Cubic TiMo2Ir from first principles

This crystal was modelled from TiMo2Al (F-43m) by replacing Al by Ir.

The geometry is from r2SCAN (our DFT code, 500 eV cutoff) under symmetry constraints. Values from PBEsol (our DFT code) follow a separate relaxation.

Computing times, on virtual CPUs of a shared Intel Xeon server
Method | k-points | One run
r2SCAN (our DFT code) | 10×10×10 | 59 s on 1 CPU
PBEsol (our DFT code) | 10×10×10 | 33 s on 1 CPU
TPSS (Quantum ESPRESSO) | 10×10×10 | not given
MS1 (VASP) | 10×10×10 | not given
HSE06 (our DFT code) | 8×8×8 | 78 s on 4 CPUs
RPA@r2SCAN (VASP) | n/a | not given
PBEsol+DMFT (w2dynamics) | 16×16×16 | not given
One run is the wall time to compute the 4-atom cell from scratch, at fixed geometry with those k-points, plus any analysis of its bands, orbitals and charges, which differs between methods. The RPA's time for a cell covers about twenty starts of its program, on the primitive cell and several k-meshes, which count as one run. DMFT's k-points and times are for primitive cells, which can have fewer atoms, and one run covers its bands and all the iterations of its loop.

The plasma energy is the unscreened one, from the bands' slopes on the Fermi surface, which was sampled on a fine grid of its own, and not on the k-mesh. It is not the plasmon's energy, which is shifted by transitions between bands. Among metals that have been measured, Drude fits to optical data mostly come within 10% of such values for simple and noble metals. They are up to about 40% lower for transition metals and their compounds, and lower still for strongly correlated ones. Spin-orbit coupling can matter with Ir: in tests on metals with 5d elements, it lowered the plasma energy by 5% typically and 17% at most. The resistivity is only the part that phonons cause in a perfect, ordered crystal, by the Boltzmann equation with harmonic phonons and no thermal expansion. In tests, half of 74 compounds measured 1.1 to 2 times r2SCAN's value, or 1.2 to 2.1 times PBEsol's, in part from their defects. A quarter measured more, carbides often several times as much, and a few about a third less than was computed. Spin-orbit coupling is left out, and can matter with Ir: in tests with Ta, W, Re, Ir and Pt, leaving it out put the resistivity 4 to 36% low. With a mean free path under about 3 nm a real metal's resistivity begins to saturate. That is left out, and may be why PBEsol puts titanium's and vanadium's about 25% high. Vanadium's is 60% high in r2SCAN, which makes its coupling too strong.

data_TiMo2Ir
_symmetry_space_group_name_H-M 'F-43m'
_symmetry_Int_Tables_number 216
_cell_length_a 6.237
_cell_length_b 6.237
_cell_length_c 6.237
_cell_angle_alpha 90
_cell_angle_beta 90
_cell_angle_gamma 90
loop_
_atom_site_label
_atom_site_fract_x
_atom_site_fract_y
_atom_site_fract_z
Ir1 0.25 0.25 0.75
Ti1 0 0 0
Mo1 0 0 0.5
Mo2 0.25 0.25 0.25

At 0 K, r2SCAN finds no imaginary vibration in a supercell of 256 atoms. The RPA's numerical error is about 5 meV per atom in a crystal with a clear gap and 15 in one without, or at times three times that, so it doesn't resolve smaller differences. In RPA@r2SCAN (VASP), at the r2SCAN geometry, this crystal's formation energy from the elements is −0.298 eV/atom.

Property | r2SCAN | PBEsol
Formation energy (eV/atom) | −0.340 | −0.307
Volume per atom (Å³) | 15.17 | 14.89
Resistivity from phonons at 300 K (mean over directions), in μΩ cm | 47.1 | 48.5
Drude plasma energy (mean over directions), in eV | 4.21 | 4.23

It has no band gap in r2SCAN, and the states at the Fermi level are mainly Mo d, Ti d and Ir d. It has none in HSE06 either. Dynamical mean-field theory (PBEsol+DMFT in w2dynamics; U = 3.2 eV and J = 0.53 eV on Mo d; U = 3.7 eV and J = 0.57 eV on Ti d) describes the paramagnet at 600 K. Such results depend on U and J. The paramagnet is a Fermi liquid. It has a mass enhancement of 1.1 and no large unscreened d moment.